Relaxed structures: Sr4Al6O12S

In Sr4Al6O12S, one Al atom in 12 was replaced by Ge or Sn. All runs used one cell of 46 atoms, in which the atoms and the lattice relaxed.

Sr4Al6O12S (I-43m), relaxed in r2SCAN+D3(BJ):
{"group": "I-43m", "cell": {"a": 9.247}, "sites": [["Al", "12d", 0, 0.25, 0.5], ["O", "24g", 0.0534, 0.3478, 0.6522], ["S", "2a", 0, 0, 0], ["Sr", "8c", 0.1843, 0.1843, 0.1843]]}

Ge substituting for Al in Sr4Al6O12S (I-43m), 1 in 12, relaxed in r2SCAN:
46
Lattice="0.0001 0.0004 -9.2503 -0.0002 9.3184 -0.0004 9.3179 -0.0002 -0.0001" pbc="T T T"
O 3.222 3.28 -8.756
O 6.099 6.038 -8.756
O 7.934 4.054 -7.87
O 1.386 5.265 -7.872
O 5.068 1.45 -7.825
O 4.252 7.868 -7.827
Sr 7.531 1.583 -7.588
Sr 1.789 7.736 -7.588
Ge 0.002 4.659 -6.948
Al 4.66 9.317 -6.948
Sr 3.079 2.869 -6.308
Sr 6.243 6.447 -6.308
O 3.21 0.407 -6.07
O 6.11 8.909 -6.07
O 0.608 3.273 -6.025
O 8.715 6.043 -6.025
O 7.941 1.437 -5.14
O 1.38 7.879 -5.139
Al 7.001 0.044 -4.632
Al 0.04 2.315 -4.631
S 4.662 4.658 -4.581
Al 9.281 7.001 -4.63
Al 2.32 9.272 -4.631
O 1.451 1.399 -4.167
O 7.87 7.917 -4.168
O 6.053 0.536 -3.249
O 8.89 3.217 -3.215
O 0.431 6.101 -3.213
O 3.268 8.781 -3.249
Sr 6.428 2.959 -2.922
Sr 2.894 6.357 -2.923
Al 4.661 -0.001 -2.323
Al 0.002 4.658 -2.323
Sr 1.701 1.766 -1.723
Sr 7.621 7.549 -1.723
O 4.125 1.391 -1.397
O 1.443 4.228 -1.432
O 7.878 5.087 -1.431
O 5.197 7.925 -1.398
O 6.061 3.208 -0.477
O 3.261 6.107 -0.479
S 0.001 -0.001 -0.065
Al 4.615 2.339 -0.014
Al 6.977 4.62 -0.015
Al 2.344 4.697 -0.016
Al 4.706 6.977 -0.015

Ge substituting for Al in Sr4Al6O12S (I-43m), 1 in 12, relaxed in PBEsol:
46
Lattice="0 -0.0004 -9.2297 -0.0002 9.301 0.0004 9.3006 -0.0002 0" pbc="T T T"
O 3.212 3.282 -8.702
O 6.093 6.017 -8.704
O 7.923 3.983 -7.865
O 1.38 5.317 -7.867
O 5.08 1.454 -7.805
O 4.224 7.842 -7.804
Sr 7.522 1.55 -7.575
Sr 1.781 7.749 -7.573
Ge 0.002 4.65 -6.932
Al 4.652 9.299 -6.932
Sr 3.1 2.868 -6.289
Sr 6.202 6.429 -6.291
O 3.195 0.426 -6.061
O 6.108 8.871 -6.059
O 0.668 3.272 -5.998
O 8.635 6.03 -5.999
O 7.936 1.438 -5.162
O 1.368 7.86 -5.16
Al 6.985 0.058 -4.614
Al 0.055 2.307 -4.62
S 4.652 4.649 -4.587
Al 9.248 6.992 -4.619
Al 2.319 9.24 -4.613
O 1.45 1.377 -4.106
O 7.855 7.923 -4.103
O 6.017 0.603 -3.257
O 3.286 8.697 -3.256
O 8.853 3.202 -3.201
O 0.451 6.095 -3.202
Sr 6.412 2.991 -2.943
Sr 2.891 6.308 -2.944
Al 4.652 0 -2.317
Al 0.002 4.649 -2.317
Sr 1.66 1.76 -1.692
Sr 7.643 7.538 -1.69
O 4.049 1.366 -1.379
O 1.448 4.199 -1.433
O 7.856 5.098 -1.433
O 5.255 7.936 -1.377
O 6.029 3.202 -0.529
O 3.276 6.095 -0.532
Al 4.592 2.332 -0.02
Al 6.96 4.596 -0.015
Al 2.344 4.703 -0.015
Al 4.711 6.967 -0.021
S 0.002 9.3 -0.047

Ge substituting for Al in Sr4Al6O12S (I-43m), 1 in 12, relaxed in r2SCAN+D3(BJ):
46
Lattice="-0.0006 0 -9.2194 0.0001 9.2921 0 9.2926 0.0001 0.0006" pbc="T T T"
O 3.21 3.273 -8.718
O 6.085 6.018 -8.719
O 5.055 1.452 -7.793
O 7.914 4.031 -7.844
O 1.377 5.262 -7.848
O 4.24 7.843 -7.798
Sr 7.511 1.57 -7.569
Sr 1.785 7.721 -7.571
Al 4.649 -0.001 -6.924
Ge 0.001 4.645 -6.924
Sr 3.078 2.862 -6.278
Sr 6.218 6.427 -6.28
O 3.199 0.406 -6.051
O 6.1 8.882 -6.055
O 0.617 3.268 -6.003
O 8.678 6.022 -6
O 7.92 1.438 -5.129
O 1.375 7.853 -5.13
Al 6.982 0.048 -4.616
Al 0.043 2.309 -4.617
S 4.649 4.646 -4.561
Al 9.253 6.982 -4.615
Al 2.313 9.242 -4.616
O 1.449 1.394 -4.151
O 7.846 7.897 -4.148
O 6.031 0.545 -3.241
O 8.866 3.204 -3.2
O 0.43 6.087 -3.199
O 3.257 8.747 -3.235
Sr 6.411 2.958 -2.916
Sr 2.886 6.332 -2.916
Al 0.003 4.645 -2.315
Al 4.647 9.291 -2.315
Sr 1.69 1.759 -1.715
Sr 7.608 7.528 -1.713
O 4.103 1.384 -1.388
O 1.445 4.216 -1.431
O 7.854 5.073 -1.428
O 5.194 7.902 -1.394
O 6.044 3.196 -0.48
O 3.252 6.095 -0.48
S 0.001 0 -0.068
Al 4.599 2.334 -0.012
Al 6.958 4.603 -0.013
Al 2.338 4.687 -0.014
Al 4.697 6.957 -0.015

Sn substituting for Al in Sr4Al6O12S (I-43m), 1 in 12, spin-polarized, relaxed in r2SCAN:
{"group": "P-4", "cell": {"a": 9.392, "c": 9.212}, "sites": [["Al", "1a", 0, 0, 0], ["Al", "1b", 0, 0, 0.5], ["Al", "1c", 0.5, 0.5, 0], ["Al", "4h", 0.0097, 0.2463, 0.7572], ["Al", "4h", 0.2364, 0.5121, 0.7557], ["O", "4h", 0.0403, 0.8439, 0.5965], ["O", "4h", 0.0738, 0.1369, 0.8949], ["O", "4h", 0.1345, 0.6546, 0.8201], ["O", "4h", 0.1553, 0.3517, 0.704], ["O", "4h", 0.3214, 0.5786, 0.5994], ["O", "4h", 0.3444, 0.4638, 0.903], ["S", "2g", 0, 0.5, 0.2537], ["Sn", "1d", 0.5, 0.5, 0.5], ["Sr", "4h", 0.1646, 0.3061, 0.4398], ["Sr", "4h", 0.197, 0.6752, 0.0784]]}

Sn substituting for Al in Sr4Al6O12S (I-43m), 1 in 12, spin-polarized, relaxed in PBEsol:
{"group": "P-4", "cell": {"a": 9.365, "c": 9.205}, "sites": [["Al", "1a", 0, 0, 0], ["Al", "1b", 0, 0, 0.5], ["Al", "1c", 0.5, 0.5, 0], ["Al", "4h", 0.0118, 0.2466, 0.7573], ["Al", "4h", 0.2371, 0.5133, 0.7563], ["O", "4h", 0.0417, 0.8429, 0.5961], ["O", "4h", 0.0789, 0.1352, 0.8937], ["O", "4h", 0.1323, 0.6541, 0.8234], ["O", "4h", 0.1569, 0.3528, 0.699], ["O", "4h", 0.328, 0.5864, 0.605], ["O", "4h", 0.3423, 0.4612, 0.9055], ["S", "2g", 0, 0.5, 0.2535], ["Sn", "1d", 0.5, 0.5, 0.5], ["Sr", "4h", 0.1601, 0.3056, 0.4375], ["Sr", "4h", 0.1961, 0.6717, 0.0792]]}

Sn substituting for Al in Sr4Al6O12S (I-43m), 1 in 12, spin-polarized, relaxed in r2SCAN+D3(BJ):
{"group": "P-4", "cell": {"a": 9.369, "c": 9.174}, "sites": [["Al", "1a", 0, 0, 0], ["Al", "1b", 0, 0, 0.5], ["Al", "1c", 0.5, 0.5, 0], ["Al", "4h", 0.0099, 0.2462, 0.7574], ["Al", "4h", 0.2361, 0.5126, 0.7556], ["O", "4h", 0.0406, 0.8436, 0.5963], ["O", "4h", 0.0751, 0.1362, 0.8945], ["O", "4h", 0.1344, 0.655, 0.821], ["O", "4h", 0.1554, 0.3518, 0.7037], ["O", "4h", 0.3209, 0.5793, 0.5987], ["O", "4h", 0.3443, 0.4638, 0.9029], ["S", "2g", 0, 0.5, 0.254], ["Sn", "1d", 0.5, 0.5, 0.5], ["Sr", "4h", 0.164, 0.3062, 0.4393], ["Sr", "4h", 0.1972, 0.6743, 0.0796]]}
